Relaxed structures: TaS2

Sheets with different numbers of (0001) layers were taken from layered TaS2, stacked as in the bulk. Each sheet stands free in vacuum, and its atoms and in-plane lattice relaxed.

A sheet of TaS2 (R-3m), 5 layers, relaxed in PBE+D3(BJ) (VASP):
15
Lattice="3.3321 0 0 -1.666 2.8857 0 0 0 39.5582" pbc="T T F"
S 1.666 0.962 6.533
Ta 0 0 8.083
S 0 1.924 9.623
S 0 0 12.477
Ta 0 1.924 14.022
S 1.666 0.962 15.563
S 0 0 18.234
Ta 0 1.924 19.775
S 1.666 0.962 21.319
S 0 1.924 24.163
Ta 1.666 0.962 25.707
S 0 0 27.249
S 0 1.924 29.935
Ta 1.666 0.962 31.475
S 0 0 33.026
